Relaxed structures: Zn2GeSiN4

A uniaxial stress strained Zn2GeSiN4 along [001]. Positive strain is tensile. Indices refer to the conventional cell of the ordered crystal (Pc). The atoms and the rest of the lattice relaxed, so that the only stress is the imposed one.

Zn2GeSiN4 (Pc), -1% uniaxial strain along [001], relaxed in PBEsol (VASP):
{"group": "Pc", "cell": {"a": 5.116, "b": 6.354, "c": 5.284, "beta": 90.03}, "sites": [["Ge", "2a", 0.9993, 0.372, 0.4264], ["N", "2a", 0.1051, 0.3863, 0.0931], ["N", "2a", 0.1583, 0.1395, 0.5668], ["N", "2a", 0.6008, 0.096, 0.8939], ["N", "2a", 0.6363, 0.3504, 0.4461], ["Si", "2a", 0.5, 0.122, 0.5766], ["Zn", "2a", 0.5003, 0.3703, 0.0818], ["Zn", "2a", 0.9979, 0.1198, 0.9153]]}

Zn2GeSiN4 (Pc), +1% uniaxial strain along [001], relaxed in PBEsol (VASP):
{"group": "Pc", "cell": {"a": 5.102, "b": 6.309, "c": 5.39, "beta": 90.02}, "sites": [["Ge", "2a", 0.9998, 0.3725, 0.4263], ["N", "2a", 0.1046, 0.3862, 0.0972], ["N", "2a", 0.1571, 0.1391, 0.5688], ["N", "2a", 0.6001, 0.0958, 0.89], ["N", "2a", 0.6355, 0.351, 0.4445], ["Si", "2a", 0.5003, 0.1214, 0.5761], ["Zn", "2a", 0.5015, 0.3696, 0.0839], ["Zn", "2a", 0.9991, 0.1208, 0.9133]]}

Zn2GeSiN4 (Pc), +2% uniaxial strain along [001], relaxed in PBEsol (VASP):
{"group": "Pc", "cell": {"a": 5.095, "b": 6.288, "c": 5.444, "beta": 90.01}, "sites": [["Ge", "2a", 0.0001, 0.3729, 0.4263], ["N", "2a", 0.1044, 0.3862, 0.0991], ["N", "2a", 0.1566, 0.1388, 0.5696], ["N", "2a", 0.5998, 0.0957, 0.8881], ["N", "2a", 0.635, 0.3513, 0.4438], ["Si", "2a", 0.5004, 0.1211, 0.5757], ["Zn", "2a", 0.502, 0.3692, 0.0849], ["Zn", "2a", 0.9997, 0.1213, 0.9124]]}

Zn2GeSiN4 (Pc), +2% uniaxial strain along [001], other dimensions held, relaxed in PBEsol (VASP):
{"group": "Pc", "cell": {"a": 5.11, "b": 6.331, "c": 5.444, "beta": 90.02}, "sites": [["Ge", "2a", 0.0001, 0.3727, 0.4265], ["N", "2a", 0.104, 0.3865, 0.0986], ["N", "2a", 0.1568, 0.1392, 0.5689], ["N", "2a", 0.5996, 0.0954, 0.8885], ["N", "2a", 0.6352, 0.3507, 0.4445], ["Si", "2a", 0.5005, 0.1211, 0.5756], ["Zn", "2a", 0.5019, 0.3695, 0.0846], ["Zn", "2a", 0, 0.1212, 0.9128]]}
